Relaxed structures: NbN

In NbN, every N atom was replaced by C or As. Each began in the structure of NbN, and the atoms and the lattice relaxed within its symmetry.

NbC (P63/mmc), relaxed in BLYP (SIESTA):
{"group": "P6_3/mmc", "cell": {"a": 3.158, "c": 5.432}, "sites": [["C", "2a", 0, 0, 0], ["Nb", "2c", "1/3", "2/3", 0.25]]}

NbAs (P63/mmc), unstable to distortion according to a learned potential, relaxed in BLYP (SIESTA):
{"group": "P6_3/mmc", "cell": {"a": 3.542, "c": 7.038}, "sites": [["As", "2a", 0, 0, 0], ["Nb", "2c", "1/3", "2/3", 0.25]]}

NbC (P63/mmc), held on the lattice of NbN, relaxed in BLYP (SIESTA):
{"group": "P6_3/mmc", "cell": {"a": 3.021, "c": 5.668}, "sites": [["C", "2a", 0, 0, 0], ["Nb", "2c", "1/3", "2/3", 0.25]]}
